Relaxed structures: CdTe

Shear strain was applied to CdTe between [110] and [001]. The strain is the decrease of the right angle between them, in hundredths of a radian. Only the atoms relaxed in the strained cells.

CdTe (F-43m), +0.75% shear strain between [110] and [001], relaxed in r2SCAN (VASP):
{"group": "Cm", "cell": {"a": 8.004, "b": 4.637, "c": 4.637, "beta": 124.98}, "sites": [["Cd", "2a", 0, 0, 0.999], ["Te", "2a", 0.25, 0.5, 0.251]]}

CdTe (F-43m), +0.75% shear strain between [110] and [001], relaxed in PBEsol (Quantum ESPRESSO):
{"group": "Cm", "cell": {"a": 7.935, "b": 4.598, "c": 4.598, "beta": 124.98}, "sites": [["Cd", "2a", 0, 0, 0.9989], ["Te", "2a", 0.25, 0.5, 0.2511]]}

CdTe (F-43m), +0.75% shear strain between [110] and [001], relaxed in LDA (GPAW):
{"group": "Cm", "cell": {"a": 7.794, "b": 4.516, "c": 4.516, "beta": 124.98}, "sites": [["Cd", "2a", 0, 0, 0.9989], ["Te", "2a", 0.25, 0.5, 0.2511]]}

CdTe (F-43m), +1.5% shear strain between [110] and [001], relaxed in r2SCAN (VASP):
{"group": "Cm", "cell": {"a": 7.975, "b": 4.637, "c": 4.637, "beta": 124.69}, "sites": [["Cd", "2a", 0, 0, 0.9979], ["Te", "2a", 0.25, 0.5, 0.2521]]}

CdTe (F-43m), +1.5% shear strain between [110] and [001], relaxed in LDA (GPAW):
{"group": "Cm", "cell": {"a": 7.766, "b": 4.516, "c": 4.516, "beta": 124.69}, "sites": [["Cd", "2a", 0, 0, 0.9978], ["Te", "2a", 0.25, 0.5, 0.2522]]}

CdTe (F-43m), +2.25% shear strain between [110] and [001], relaxed in r2SCAN (VASP):
{"group": "Cm", "cell": {"a": 7.947, "b": 4.637, "c": 4.638, "beta": 124.4}, "sites": [["Cd", "2a", 0.0001, 0, 0.9969], ["Te", "2a", 0.2499, 0.5, 0.2531]]}

CdTe (F-43m), +2.25% shear strain between [110] and [001], relaxed in PBEsol (Quantum ESPRESSO):
{"group": "Cm", "cell": {"a": 7.879, "b": 4.598, "c": 4.598, "beta": 124.4}, "sites": [["Cd", "2a", 0, 0, 0.9968], ["Te", "2a", 0.25, 0.5, 0.2532]]}

CdTe (F-43m), +2.25% shear strain between [110] and [001], relaxed in LDA (GPAW):
{"group": "Cm", "cell": {"a": 7.738, "b": 4.516, "c": 4.516, "beta": 124.4}, "sites": [["Cd", "2a", 0, 0, 0.9967], ["Te", "2a", 0.25, 0.5, 0.2533]]}

CdTe (F-43m), +2.25% shear strain between [110] and [001], relaxed in r2SCAN+rVV10 (VASP):
{"group": "Cm", "cell": {"a": 7.906, "b": 4.614, "c": 4.614, "beta": 124.4}, "sites": [["Cd", "2a", 0, 0, 0.9967], ["Te", "2a", 0.25, 0.5, 0.2533]]}
